Relaxed structures: Na3Ba3AsSb2

In Na3Ba3AsSb2, every Ba atom was replaced by Ca or Sr. Each began in the structure of Na3Ba3AsSb2, and the atoms and the lattice relaxed within its symmetry.

Na3Ba3AsSb2 (P-62m), relaxed in rVV10 (our DFT code):
{"group": "P-62m", "cell": {"a": 8.432, "c": 5.006}, "sites": [["As", "1b", 0, 0, 0.5], ["Ba", "3g", 0, 0.5987, 0.5], ["Na", "3f", 0, 0.2361, 0], ["Sb", "2c", "1/3", "2/3", 0]]}

Na3Ba3AsSb2 (P-62m), relaxed in r2SCAN+D4+SOC (our DFT code):
{"group": "P-62m", "cell": {"a": 8.39, "c": 4.974}, "sites": [["As", "1b", 0, 0, 0.5], ["Ba", "3g", 0, 0.5987, 0.5], ["Na", "3f", 0, 0.2355, 0], ["Sb", "2c", "1/3", "2/3", 0]]}

Na3Ba3AsSb2 (P-62m), relaxed in MS1 (VASP):
{"group": "P-62m", "cell": {"a": 8.447, "c": 4.969}, "sites": [["As", "1b", 0, 0, 0.5], ["Ba", "3g", 0, 0.5979, 0.5], ["Na", "3f", 0, 0.2298, 0], ["Sb", "2c", "1/3", "2/3", 0]]}

Na3Ba3AsSb2 (P-62m), relaxed in LDA (SIESTA):
{"group": "P-62m", "cell": {"a": 8.224, "c": 4.88}, "sites": [["As", "1b", 0, 0, 0.5], ["Ba", "3g", 0, 0.5981, 0.5], ["Na", "3f", 0, 0.2355, 0], ["Sb", "2c", "1/3", "2/3", 0]]}

Na3Ca3AsSb2 (P-62m), relaxed in PBEsol (VASP):
{"group": "P-62m", "cell": {"a": 7.82, "c": 4.564}, "sites": [["As", "1b", 0, 0, 0.5], ["Ca", "3g", 0, 0.598, 0.5], ["Na", "3f", 0, 0.2348, 0], ["Sb", "2c", "1/3", "2/3", 0]]}

Na3Ca3AsSb2 (P-62m), relaxed in r2SCAN (our DFT code):
{"group": "P-62m", "cell": {"a": 7.875, "c": 4.59}, "sites": [["As", "1b", 0, 0, 0.5], ["Ca", "3g", 0, 0.5993, 0.5], ["Na", "3f", 0, 0.2346, 0], ["Sb", "2c", "1/3", "2/3", 0]]}

Na3Ca3AsSb2 (P-62m), relaxed in rVV10 (our DFT code):
{"group": "P-62m", "cell": {"a": 7.905, "c": 4.61}, "sites": [["As", "1b", 0, 0, 0.5], ["Ca", "3g", 0, 0.5995, 0.5], ["Na", "3f", 0, 0.2352, 0], ["Sb", "2c", "1/3", "2/3", 0]]}

Na3Ca3AsSb2 (P-62m), relaxed in r2SCAN+D4+SOC (our DFT code):
{"group": "P-62m", "cell": {"a": 7.85, "c": 4.578}, "sites": [["As", "1b", 0, 0, 0.5], ["Ca", "3g", 0, 0.5991, 0.5], ["Na", "3f", 0, 0.2346, 0], ["Sb", "2c", "1/3", "2/3", 0]]}

Na3Ca3AsSb2 (P-62m), relaxed in MS1 (VASP):
{"group": "P-62m", "cell": {"a": 7.934, "c": 4.616}, "sites": [["As", "1b", 0, 0, 0.5], ["Ca", "3g", 0, 0.6003, 0.5], ["Na", "3f", 0, 0.2341, 0], ["Sb", "2c", "1/3", "2/3", 0]]}

Na3Sr3AsSb2 (P-62m), relaxed in rVV10 (our DFT code):
{"group": "P-62m", "cell": {"a": 8.163, "c": 4.797}, "sites": [["As", "1b", 0, 0, 0.5], ["Na", "3f", 0, 0.2344, 0], ["Sb", "2c", "1/3", "2/3", 0], ["Sr", "3g", 0, 0.5979, 0.5]]}

Na3Sr3AsSb2 (P-62m), relaxed in r2SCAN+D4+SOC (our DFT code):
{"group": "P-62m", "cell": {"a": 8.113, "c": 4.764}, "sites": [["As", "1b", 0, 0, 0.5], ["Na", "3f", 0, 0.2338, 0], ["Sb", "2c", "1/3", "2/3", 0], ["Sr", "3g", 0, 0.5976, 0.5]]}

Na3Sr3AsSb2 (P-62m), relaxed in MS1 (VASP):
{"group": "P-62m", "cell": {"a": 8.171, "c": 4.812}, "sites": [["As", "1b", 0, 0, 0.5], ["Na", "3f", 0, 0.2333, 0], ["Sb", "2c", "1/3", "2/3", 0], ["Sr", "3g", 0, 0.5982, 0.5]]}

Na3Sr3AsSb2 (P-62m), relaxed in LDA (SIESTA):
{"group": "P-62m", "cell": {"a": 7.958, "c": 4.686}, "sites": [["As", "1b", 0, 0, 0.5], ["Na", "3f", 0, 0.2338, 0], ["Sb", "2c", "1/3", "2/3", 0], ["Sr", "3g", 0, 0.5967, 0.5]]}

Na3Sr3AsSb2 (P-62m), held on the lattice of Na3Ba3AsSb2, relaxed in HSE06 (our DFT code):
{"group": "P-62m", "cell": {"a": 8.413, "c": 4.978}, "sites": [["As", "1b", 0, 0, 0.5], ["Na", "3f", 0, 0.235, 0], ["Sb", "2c", "1/3", "2/3", 0], ["Sr", "3g", 0, 0.6007, 0.5]]}

Na3Sr3AsSb2 (P-62m), held on the lattice of Na3Ba3AsSb2, relaxed in PBEsol (VASP):
{"group": "P-62m", "cell": {"a": 8.313, "c": 4.933}, "sites": [["As", "1b", 0, 0, 0.5], ["Na", "3f", 0, 0.2354, 0], ["Sb", "2c", "1/3", "2/3", 0], ["Sr", "3g", 0, 0.5996, 0.5]]}

Na3Sr3AsSb2 (P-62m), held on the lattice of Na3Ba3AsSb2, relaxed in r2SCAN (our DFT code):
{"group": "P-62m", "cell": {"a": 8.42, "c": 4.988}, "sites": [["As", "1b", 0, 0, 0.5], ["Na", "3f", 0, 0.2354, 0], ["Sb", "2c", "1/3", "2/3", 0], ["Sr", "3g", 0, 0.6009, 0.5]]}

Na3Sr3AsSb2 (P-62m), held on the lattice of Na3Ba3AsSb2, relaxed in rVV10 (our DFT code):
{"group": "P-62m", "cell": {"a": 8.432, "c": 5.006}, "sites": [["As", "1b", 0, 0, 0.5], ["Na", "3f", 0, 0.2359, 0], ["Sb", "2c", "1/3", "2/3", 0], ["Sr", "3g", 0, 0.601, 0.5]]}

Na3Sr3AsSb2 (P-62m), held on the lattice of Na3Ba3AsSb2, relaxed in r2SCAN+D4+SOC (our DFT code):
{"group": "P-62m", "cell": {"a": 8.39, "c": 4.974}, "sites": [["As", "1b", 0, 0, 0.5], ["Na", "3f", 0, 0.2352, 0], ["Sb", "2c", "1/3", "2/3", 0], ["Sr", "3g", 0, 0.6006, 0.5]]}

Na3Sr3AsSb2 (P-62m), held on the lattice of Na3Ba3AsSb2, relaxed in MS1 (VASP):
{"group": "P-62m", "cell": {"a": 8.446, "c": 4.975}, "sites": [["As", "1b", 0, 0, 0.5], ["Na", "3f", 0, 0.2386, 0], ["Sb", "2c", "1/3", "2/3", 0], ["Sr", "3g", 0, 0.6029, 0.5]]}
